Relaxed structures: Zr

Films of Zr with (10-11) faces were cut to different thicknesses. Each has the bulk's composition, and bare surfaces. The in-plane lattice was held at the bulk's, and all atoms relaxed.

The (10-11) surface of Zr (P63/mmc), 4.9 Å film, relaxed in PBE (doubtful: the cells may differ in a second way, such as a distortion that only some of them made, so their differences needn't come from the stated change):
4
Lattice="3.2303 -0.0013 0 -1.6132 5.8861 0 0 0 15.8741" pbc="T T F"
Zr 1.977 0.742 6.874
Zr 1.213 3.692 6.852
Zr -0.367 2.469 9
Zr -1.216 5.405 9.022

The (10-11) surface of Zr (P63/mmc), 9.9 Å film, relaxed in PBE:
8
Lattice="3.2303 -0.0013 0 -1.6132 5.8861 0 0 0 20.7993" pbc="T T F"
Zr 1.611 3.747 6.631
Zr 1.607 0.574 6.99
Zr -0.005 2.528 8.937
Zr 1.607 5.263 9.307
Zr 1.612 1.159 11.492
Zr -0.006 3.895 11.863
Zr 1.612 5.848 13.809
Zr 1.608 2.675 14.168

The (10-11) surface of Zr (P63/mmc), 14.8 Å film, relaxed in PBE:
12
Lattice="3.2303 -0.0013 0 -1.6132 5.8861 0 0 0 25.7245" pbc="T T F"
Zr 1.586 3.779 6.633
Zr 1.604 0.6 6.997
Zr -0.033 2.54 8.938
Zr 1.611 5.276 9.323
Zr 1.598 1.173 11.454
Zr -0.004 3.906 11.829
Zr 1.602 5.728 13.896
Zr 1.614 2.575 14.271
Zr -0.013 4.358 16.402
Zr 0.014 1.21 16.786
Zr 1.607 3.149 18.727
Zr 0.012 5.855 19.092

The (10-11) surface of Zr (P63/mmc), 19.7 Å film, relaxed in PBE:
16
Lattice="3.2303 -0.0013 0 -1.6132 5.8861 0 0 0 30.6497" pbc="T T F"
Zr 1.564 3.767 6.632
Zr 1.597 0.582 7.01
Zr -0.056 2.535 8.936
Zr 1.609 5.263 9.34
Zr 1.591 1.171 11.451
Zr -0.005 3.898 11.831
Zr 1.596 5.724 13.891
Zr 1.612 2.57 14.289
Zr -0.021 4.39 16.36
Zr -0.005 1.236 16.759
Zr 1.596 3.063 18.819
Zr -0.001 5.789 19.199
Zr -0.019 1.697 21.31
Zr 1.646 4.425 21.714
Zr 1.606 0.492 23.639
Zr 0.027 3.193 24.018
